Relaxed structures: Sc2Cr2CSi2

A uniaxial stress strained Sc2Cr2CSi2 along [001]. Positive strain is tensile. Indices refer to the conventional cell of the ordered crystal (C2/m). The atoms and the rest of the lattice relaxed, so that the only stress is the imposed one.

Sc2Cr2CSi2 (C2/m), relaxed in r2SCAN (VASP):
{"group": "C2/m", "cell": {"a": 10.293, "b": 3.499, "c": 6.702, "beta": 124.47}, "sites": [["C", "2a", 0, 0, 0], ["Cr", "4i", 0.2056, 0, 0.0752], ["Sc", "4i", 0.0699, 0.5, 0.2842], ["Si", "4i", 0.1363, 0, 0.6612]]}

Sc2Cr2CSi2 (C2/m), +1% uniaxial strain along [001], relaxed in r2SCAN (VASP):
{"group": "C2/m", "cell": {"a": 10.336, "b": 3.478, "c": 6.769, "beta": 124.82}, "sites": [["C", "2a", 0, 0, 0], ["Cr", "4i", 0.205, 0, 0.0741], ["Sc", "4i", 0.0701, 0.5, 0.2835], ["Si", "4i", 0.1361, 0, 0.6615]]}

Sc2Cr2CSi2 (C2/m), +1% uniaxial strain along [001], relaxed in PBEsol (VASP):
{"group": "C2/m", "cell": {"a": 10.296, "b": 3.432, "c": 6.713, "beta": 124.57}, "sites": [["C", "2a", 0, 0, 0], ["Cr", "4i", 0.2037, 0, 0.0739], ["Sc", "4i", 0.0697, 0.5, 0.2832], ["Si", "4i", 0.136, 0, 0.6611]]}

Sc2Cr2CSi2 (C2/m), +2% uniaxial strain along [001], relaxed in r2SCAN (VASP):
{"group": "C2/m", "cell": {"a": 10.376, "b": 3.459, "c": 6.836, "beta": 125.16}, "sites": [["C", "2a", 0, 0, 0], ["Cr", "4i", 0.2044, 0, 0.073], ["Sc", "4i", 0.0702, 0.5, 0.2827], ["Si", "4i", 0.1359, 0, 0.6616]]}

Sc2Cr2CSi2 (C2/m), +2% uniaxial strain along [001], relaxed in PBEsol (VASP):
{"group": "C2/m", "cell": {"a": 10.338, "b": 3.41, "c": 6.779, "beta": 124.89}, "sites": [["C", "2a", 0, 0, 0], ["Cr", "4i", 0.2031, 0, 0.0727], ["Sc", "4i", 0.0699, 0.5, 0.2825], ["Si", "4i", 0.1358, 0, 0.6612]]}

Sc2Cr2CSi2 (C2/m), +3% uniaxial strain along [001], relaxed in r2SCAN (VASP):
{"group": "C2/m", "cell": {"a": 10.414, "b": 3.439, "c": 6.903, "beta": 125.48}, "sites": [["C", "2a", 0, 0, 0], ["Cr", "4i", 0.2039, 0, 0.0719], ["Sc", "4i", 0.0703, 0.5, 0.2818], ["Si", "4i", 0.1357, 0, 0.6618]]}

Sc2Cr2CSi2 (C2/m), +3% uniaxial strain along [001], relaxed in PBEsol (VASP):
{"group": "C2/m", "cell": {"a": 10.378, "b": 3.388, "c": 6.846, "beta": 125.2}, "sites": [["C", "2a", 0, 0, 0], ["Cr", "4i", 0.2024, 0, 0.0715], ["Sc", "4i", 0.0701, 0.5, 0.2818], ["Si", "4i", 0.1355, 0, 0.6613]]}

Sc2Cr2CSi2 (C2/m), +3% uniaxial strain along [001], other dimensions held, relaxed in r2SCAN (VASP):
{"group": "C2/m", "cell": {"a": 10.393, "b": 3.499, "c": 6.903, "beta": 125.27}, "sites": [["C", "2a", 0, 0, 0], ["Cr", "4i", 0.2046, 0, 0.0723], ["Sc", "4i", 0.0698, 0.5, 0.2815], ["Si", "4i", 0.1363, 0, 0.6631]]}

Sc2Cr2CSi2 (C2/m), +3% uniaxial strain along [001], other dimensions held, relaxed in PBEsol (VASP):
{"group": "C2/m", "cell": {"a": 10.35, "b": 3.455, "c": 6.846, "beta": 125.01}, "sites": [["C", "2a", 0, 0, 0], ["Cr", "4i", 0.2034, 0, 0.0721], ["Sc", "4i", 0.0695, 0.5, 0.2813], ["Si", "4i", 0.1362, 0, 0.6627]]}
